Relaxed structures: Ta2NbC3

Films of Ta2NbC3 with (010) faces were cut to different thicknesses. Each has the bulk's composition, and bare surfaces. The in-plane lattice was held at the bulk's, and all atoms relaxed.

The (010) surface of Ta2NbC3 (Immm), 4.4 Å film, relaxed in PBEsol (GPAW):
12
Lattice="9.4272 0 0 0 3.1417 0 0 0 15.2227" pbc="T T F"
C 0 0 6.476
C 3.126 0 6.49
C 6.301 0 6.49
Ta 1.559 1.571 6.612
Nb 4.714 1.571 6.59
Ta 7.868 1.571 6.612
Nb 0 0 8.633
Ta 3.154 0 8.611
Ta 6.273 0 8.611
C 1.587 1.571 8.733
C 4.714 1.571 8.746
C 7.84 1.571 8.733

The (010) surface of Ta2NbC3 (Immm), 6.7 Å film, relaxed in PBEsol (GPAW):
18
Lattice="9.4272 0 0 0 3.1417 0 0 0 17.4454" pbc="T T F"
C 0 0 6.406
C 3.127 0 6.435
C 6.301 0 6.435
Ta 1.567 1.571 6.65
Nb 4.714 1.571 6.648
Ta 7.86 1.571 6.65
Nb 0 0 8.723
Ta 3.156 0 8.723
Ta 6.271 0 8.723
C 1.585 1.571 8.723
C 4.714 1.571 8.723
C 7.842 1.571 8.723
Ta 1.567 1.571 10.796
Nb 4.714 1.571 10.797
Ta 7.86 1.571 10.796
C 0 0 11.04
C 3.127 0 11.01
C 6.301 0 11.01

The (010) surface of Ta2NbC3 (Immm), 8.9 Å film, relaxed in PBEsol (GPAW):
24
Lattice="9.4272 0 0 0 3.1417 0 0 0 19.6682" pbc="T T F"
C 0 0 6.452
C 3.124 0 6.462
C 6.303 0 6.462
Ta 1.568 1.571 6.643
Nb 4.714 1.571 6.635
Ta 7.859 1.571 6.643
C 1.586 1.571 8.684
C 4.714 1.571 8.67
C 7.841 1.571 8.684
Nb 0 0 8.808
Ta 3.161 0 8.78
Ta 6.266 0 8.78
Ta 1.553 1.571 10.888
Nb 4.714 1.571 10.86
Ta 7.874 1.571 10.888
C 0 0 10.998
C 3.127 0 10.984
C 6.3 0 10.984
Nb 0 0 13.033
Ta 3.146 0 13.025
Ta 6.282 0 13.025
C 1.589 1.571 13.206
C 4.714 1.571 13.216
C 7.838 1.571 13.206
